Ca4Sn6AlZn (P1)

Ca4Sn6AlZn was built from Ca2Ga3Al (Cm) by replacing Ga by Sn, then replacing 50% of the Al by Zn in an ordered pattern.

How was it computed?
We optimised the atoms and lattice with plane-wave PBEsol. For comparison we relaxed it with the hybrid HSE06 and the machine-learned potential PET-OMat-S.

Computing times, on virtual CPUs of a shared AMD EPYC server
Method | k-points | One run
PBEsol | 8×8×6 | 4.3 min on 4 CPUs
r2SCAN | 8×8×6 | 3.2 min on 6 CPUs
HSE06 | 8×8×6 | 3 min on 16 CPUs
HISS | 8×8×6 | 3.2 min on 16 CPUs
PET-OMat-S | n/a | under 1 s on 1 CPU
One run is the wall time to compute the 12-atom cell from scratch, at fixed geometry with those k-points, plus any analysis of its bands, orbitals and charges, which differs between methods.

HSE06 tends to make a metal's bands too wide and its moments too large, so a GGA is often nearer to measurement. The density of states is a broadened average over interpolated bands, and can be 20% or more from the value at the Fermi level itself. The k-mesh alone changes the proportions of a cell here by 0.9%, so axial ratios and single lattice constants are uncertain by about that much.

Where are the atoms?
The crystal is triclinic, P1 (No. 1), with a = 6.255 Å, b = 6.330 Å, c = 8.642 Å, α = 107.8°, β = 106.8°, γ = 93.2°. Its sites are Zn (0.856, 0.456, 0.844); Al (0.363, 0.945, 0.346); Ca (0.976, 0.013, 0.998), (0.486, 0.519, 0.504), (0.856, 0.637, 0.254), (0.359, 0.135, 0.753); Sn (0.258, 0.518, 0.100), (0.774, 0.033, 0.608), (0.508, 0.686, 0.902), (0.014, 0.191, 0.399), (0.048, 0.649, 0.653), (0.545, 0.149, 0.151).

What does the calculation predict?
Property | PBEsol | HSE06 | PET-OMat-S
Formation energy (eV/atom) | −0.469 | −0.407 | −0.422
Volume per atom (Å³) | 25.65 | 26.72 | 26.99
Bulk modulus (GPa) | n/a | n/a | 41
Density of states within 0.4 eV of E_F (states/eV per atom) | 0.48 | 0.39 | n/a
Shear modulus (GPa) | n/a | n/a | 13

It has no band gap in PBEsol. It has none in HSE06 or HISS either.

What is known of its stability?
At 0 K, r2SCAN in a DFT program finds no imaginary vibration at the zone centre.